Relaxed structures: ZrVF6

In ZrVF6, one V atom in 4 was replaced by Ti, Mo or W. All runs used one cell of 32 atoms, in which the atoms and the lattice relaxed.

Ti substituting for V in ZrVF6 (I4/mmm), 1 in 4, spin-polarized, relaxed in PBEsol:
{"group": "I4/mmm", "cell": {"a": 8.087, "c": 16.196}, "sites": [["F", "4e", 0, 0, 0.1241], ["F", "4e", 0, 0, 0.3736], ["F", "8g", 0, 0.5, 0.125], ["F", "8i", 0, 0.2504, 0], ["F", "8j", 0, 0.2486, 0.5], ["F", "16n", 0, 0.2499, 0.2495], ["Ti", "2b", 0, 0, 0.5], ["V", "2a", 0, 0, 0], ["V", "4d", 0, 0.5, 0.25], ["Zr", "4c", 0, 0.5, 0], ["Zr", "4e", 0, 0, 0.2491]]}

Mo substituting for V in ZrVF6 (I4/mmm), 1 in 4, spin-polarized, relaxed in PBEsol:
{"group": "I4/mmm", "cell": {"a": 8.12, "c": 16.229}, "sites": [["F", "4e", 0, 0, 0.1241], ["F", "4e", 0, 0, 0.3728], ["F", "8g", 0, 0.5, 0.1251], ["F", "8i", 0, 0.2499, 0], ["F", "8j", 0, 0.2521, 0.5], ["F", "16n", 0, 0.2492, 0.2494], ["Mo", "2b", 0, 0, 0.5], ["V", "2a", 0, 0, 0], ["V", "4d", 0, 0.5, 0.25], ["Zr", "4c", 0, 0.5, 0], ["Zr", "4e", 0, 0, 0.2475]]}

W substituting for V in ZrVF6 (I4/mmm), 1 in 4, spin-polarized, relaxed in PBEsol:
{"group": "I4/mmm", "cell": {"a": 8.124, "c": 16.234}, "sites": [["F", "4e", 0, 0, 0.1241], ["F", "4e", 0, 0, 0.3737], ["F", "8g", 0, 0.5, 0.1252], ["F", "8i", 0, 0.2496, 0], ["F", "8j", 0, 0.2504, 0.5], ["F", "16n", 0, 0.2491, 0.2498], ["V", "2a", 0, 0, 0], ["V", "4d", 0, 0.5, 0.25], ["W", "2b", 0, 0, 0.5], ["Zr", "4c", 0, 0.5, 0], ["Zr", "4e", 0, 0, 0.2474]]}
